Mg4TeS3O16 (P-43m)

This crystal was derived from MgSO4 (F-43m) by replacing 25% of the S by Te in an ordered pattern.

r2SCAN: meta-GGA DFT (VASP), gave the structure
HSE06: hybrid DFT (VASP), at the r2SCAN geometry
PBEsol: plane-wave DFT (VASP), relaxed for itself

Computing times, on virtual CPUs of a shared AMD EPYC server
Method | k-points | One run
r2SCAN (VASP) | 3×3×3 | 5.3 min on 2 CPUs
PBEsol (VASP) | 3×3×3 | 4 min on 1 CPU
SCAN0 (VASP) | 2×2×2 | 2.3 min on 16 CPUs
HSE06 (VASP) | 2×2×2 | 2.8 min on 16 CPUs
HSE06+BSE (VASP) | 3×3×3 | 26 min on 16 CPUs
One run is the wall time to compute the 24-atom cell from scratch, at fixed geometry with those k-points, plus any analysis of its bands, orbitals and charges, which differs between methods. The time of a method with +BSE in its name includes its semilocal bands and screening, but not the run whose gap it borrows.

A machine-learned potential finds that this structure, once disturbed, distorts and gains at least 24 meV per atom. Spin-orbit coupling is left out of the properties listed below, though the crystal holds Te. The formation energy's elemental references include the S8 molecule. Optical values are for the mean permittivity over polarisations, from direct transitions, broadened by 0.1 eV or more, and lack excitons, local fields and phonons. They have a k-mesh of their own (4×4×4), which can leave them a few per cent off. For HSE06 they come from the transitions of r2SCAN, all moved by the difference between the direct gaps, which can jump by a few tenths of an eV where that gap changes its k-point or its bands. The onset of absorption is not the band gap. In tests on known crystals, it was typically 23% too low in PBEsol and 8% too low in r2SCAN, but 9% too high with the hybrid HSE06. In tests on transparent crystals, the index at 589 nm was typically 11% too high in PBEsol and 6% too high in r2SCAN, and 3 or 4% off with the hybrid HSE06.

{"space_group": "P-43m (No. 215)", "abc_angstrom": [7.969, 7.969, 7.969], "angles": [90, 90, 90], "sites": [["O", "4e", 0.3708, 0.3708, 0.6292], ["O", "12i", 0.1054, 0.1054, 0.6073], ["Mg", "4e", 0.2348, 0.2348, 0.7652], ["Te", "1b", 0.5, 0.5, 0.5], ["S", "3d", 0, 0, 0.5]]}

Mg has 4 O at 1.88 to 1.93 Å; Te has 4 O at 1.78 Å; S has 4 O at 1.46 Å.

At 0 K, the machine-learned potential SevenNet-l3i5 finds it unstable, with imaginary vibration at the zone centre (down to 103i cm⁻¹).

Property | r2SCAN | HSE06 | PBEsol
Band gap (eV) | 4.29 | 5.53 | 3.39
Formation energy (eV/atom) | −1.956 | n/a | −1.864
Volume per atom (Å³) | 21.09 | n/a | 21.36
Onset of strong absorption (10 per μm), in eV | 5.60 | 6.83 | 4.69
Reflectance at 589 nm (%) | 2.9 | 2.4 | 3.6
Refractive index at 589 nm | 1.41 | 1.37 | 1.47

In r2SCAN the gap is nearly direct in this ordered cell; the valence edge is mainly O p; the conduction edge is mainly O p and Te s. Excitons were added by the Bethe-Salpeter equation (HSE06+BSE, in VASP), on PBEsol bands moved rigidly to the gap of HSE06. A supercell's folded zone can make an indirect gap and its exciton count as direct. In tests, such excitons' binding energies lay up to 35% above those of published calculations. The ions are held still. In a polar crystal their screening weakens the real binding, at times severalfold if it is well under 1 eV. HSE06's gap is often 1 to 3 eV too narrow in a wide-gap crystal, and about 1 eV in a thin film, which puts the excitons too low by as much, and an index up to 15% too high. In HSE06+BSE, the lowest direct exciton's binding energy is 3.72 eV and the lowest bright exciton's energy is 3.09 eV. The binding energy counts from the smallest direct gap, and that exciton is dark or weak.